Relaxed structures: Sc2RuCo

In Sc2RuCo, every Co atom was replaced by Al or Ni. Each began in the structure of Sc2RuCo, and the atoms and the lattice relaxed within its symmetry.

Sc2RuCo (Fm-3m), relaxed in SOGGA11 (VASP):
{"group": "Fm-3m", "cell": {"a": 6.415}, "sites": [["Co", "4a", 0, 0, 0], ["Ru", "4b", 0, 0, 0.5], ["Sc", "8c", 0.25, 0.25, 0.25]]}

Sc2RuCo (Fm-3m), relaxed in WC (GPAW):
{"group": "Fm-3m", "cell": {"a": 6.254}, "sites": [["Co", "4a", 0, 0, 0], ["Ru", "4b", 0, 0, 0.5], ["Sc", "8c", 0.25, 0.25, 0.25]]}

Sc2RuCo (Fm-3m), relaxed in MS2 (GPAW):
{"group": "Fm-3m", "cell": {"a": 6.305}, "sites": [["Co", "4a", 0, 0, 0], ["Ru", "4b", 0, 0, 0.5], ["Sc", "8c", 0.25, 0.25, 0.25]]}

Sc2RuAl (Fm-3m), relaxed in SOGGA11 (VASP):
{"group": "Fm-3m", "cell": {"a": 6.655}, "sites": [["Al", "4a", 0, 0, 0], ["Ru", "4b", 0, 0, 0.5], ["Sc", "8c", 0.25, 0.25, 0.25]]}

Sc2RuAl (Fm-3m), relaxed in WC (GPAW):
{"group": "Fm-3m", "cell": {"a": 6.522}, "sites": [["Al", "4a", 0, 0, 0], ["Ru", "4b", 0, 0, 0.5], ["Sc", "8c", 0.25, 0.25, 0.25]]}

Sc2RuAl (Fm-3m), relaxed in MS2 (GPAW):
{"group": "Fm-3m", "cell": {"a": 6.562}, "sites": [["Al", "4a", 0, 0, 0], ["Ru", "4b", 0, 0, 0.5], ["Sc", "8c", 0.25, 0.25, 0.25]]}

Sc2RuNi (Fm-3m), relaxed in SOGGA11 (VASP):
{"group": "Fm-3m", "cell": {"a": 6.46}, "sites": [["Ni", "4a", 0, 0, 0], ["Ru", "4b", 0, 0, 0.5], ["Sc", "8c", 0.25, 0.25, 0.25]]}

Sc2RuNi (Fm-3m), relaxed in WC (GPAW):
{"group": "Fm-3m", "cell": {"a": 6.294}, "sites": [["Ni", "4a", 0, 0, 0], ["Ru", "4b", 0, 0, 0.5], ["Sc", "8c", 0.25, 0.25, 0.25]]}

Sc2RuNi (Fm-3m), relaxed in MS2 (GPAW):
{"group": "Fm-3m", "cell": {"a": 6.336}, "sites": [["Ni", "4a", 0, 0, 0], ["Ru", "4b", 0, 0, 0.5], ["Sc", "8c", 0.25, 0.25, 0.25]]}

Sc2RuAl (Fm-3m), held on the lattice of Sc2RuCo, relaxed in r2SCAN (our DFT code):
{"group": "Fm-3m", "cell": {"a": 6.298}, "sites": [["Al", "4a", 0, 0, 0], ["Ru", "4b", 0, 0, 0.5], ["Sc", "8c", 0.25, 0.25, 0.25]]}

Sc2RuAl (Fm-3m), held on the lattice of Sc2RuCo, relaxed in PBEsol (our DFT code):
{"group": "Fm-3m", "cell": {"a": 6.244}, "sites": [["Al", "4a", 0, 0, 0], ["Ru", "4b", 0, 0, 0.5], ["Sc", "8c", 0.25, 0.25, 0.25]]}

Sc2RuAl (Fm-3m), held on the lattice of Sc2RuCo, relaxed in SOGGA11 (VASP):
{"group": "Fm-3m", "cell": {"a": 6.415}, "sites": [["Al", "4a", 0, 0, 0], ["Ru", "4b", 0, 0, 0.5], ["Sc", "8c", 0.25, 0.25, 0.25]]}

Sc2RuAl (Fm-3m), held on the lattice of Sc2RuCo, relaxed in WC (GPAW):
{"group": "Fm-3m", "cell": {"a": 6.254}, "sites": [["Al", "4a", 0, 0, 0], ["Ru", "4b", 0, 0, 0.5], ["Sc", "8c", 0.25, 0.25, 0.25]]}

Sc2RuAl (Fm-3m), held on the lattice of Sc2RuCo, relaxed in MS2 (GPAW):
{"group": "Fm-3m", "cell": {"a": 6.305}, "sites": [["Al", "4a", 0, 0, 0], ["Ru", "4b", 0, 0, 0.5], ["Sc", "8c", 0.25, 0.25, 0.25]]}
